Relaxed structures: Hf2VTe6

Sheets with different numbers of layers were taken from layered Hf2VTe6, stacked as in the bulk. Each sheet stands free in vacuum, and its atoms and in-plane lattice relaxed.

A sheet of Hf2VTe6 (C2/m), 1 layer, spin-polarized, relaxed in r2SCAN+D3(BJ):
9
Lattice="10.2373 0.0091 0 -0.7241 3.7726 0 0 0 16.593" pbc="T T F"
Te 4.373 0.839 6.526
Te 7.397 3.376 6.503
Te 0.65 2.081 6.579
V 0 0 8.296
Hf 6.66 1.278 8.281
Hf 2.853 2.503 8.312
Te 8.863 1.701 10.014
Te 2.116 0.406 10.09
Te 5.141 2.942 10.067

A sheet of Hf2VTe6 (C2/m), 1 layer, spin-polarized, relaxed in rVV10:
9
Lattice="10.3145 0.0016 0 -0.7324 3.8158 0 0 0 16.593" pbc="T T F"
Te 4.414 0.847 6.492
Te 7.459 3.41 6.489
Te 0.639 2.101 6.561
V 0 0 8.296
Hf 6.709 1.288 8.293
Hf 2.873 2.53 8.3
Te 8.943 1.716 10.032
Te 2.123 0.408 10.104
Te 5.168 2.97 10.101

A sheet of Hf2VTe6 (C2/m), 2 layers, spin-polarized, relaxed in r2SCAN+D3(BJ):
18
Lattice="10.2236 0.0068 0 -0.724 3.772 0 0 0 23.532" pbc="T T F"
Te 4.364 0.838 6.487
Te 7.384 3.373 6.472
Te 0.637 2.078 6.551
Hf 6.645 1.275 8.247
Hf 2.844 2.501 8.272
V 9.495 3.778 8.28
Te 8.84 1.697 9.986
Te 5.127 2.94 10.03
Te 2.119 0.407 10.053
Te 6.457 1.239 13.546
Te 2.955 2.523 13.479
Te 9.445 3.768 13.502
Hf 2.229 0.428 15.26
Hf 8.652 1.661 15.285
V 5.078 2.93 15.252
Te 4.436 0.851 16.981
Te 0.709 2.092 17.045
Te 7.189 3.335 17.06

A sheet of Hf2VTe6 (C2/m), 2 layers, spin-polarized, relaxed in rVV10:
18
Lattice="10.3219 0.0013 0 -0.733 3.819 0 0 0 23.532" pbc="T T F"
Te 4.43 0.85 6.459
Te 0.642 2.103 6.543
Te 7.481 3.416 6.465
V 0.012 0.002 8.292
Hf 6.722 1.29 8.259
Hf 2.886 2.534 8.266
Te 8.951 1.718 10.012
Te 2.148 0.412 10.074
Te 5.183 2.975 10.067
Te 6.492 1.246 13.52
Te 2.972 2.55 13.458
Te 9.526 3.808 13.465
V 5.108 2.96 15.24
Hf 2.235 0.429 15.266
Hf 8.72 1.674 15.273
Te 4.478 0.86 16.989
Te 0.691 2.112 17.073
Te 7.229 3.367 17.067
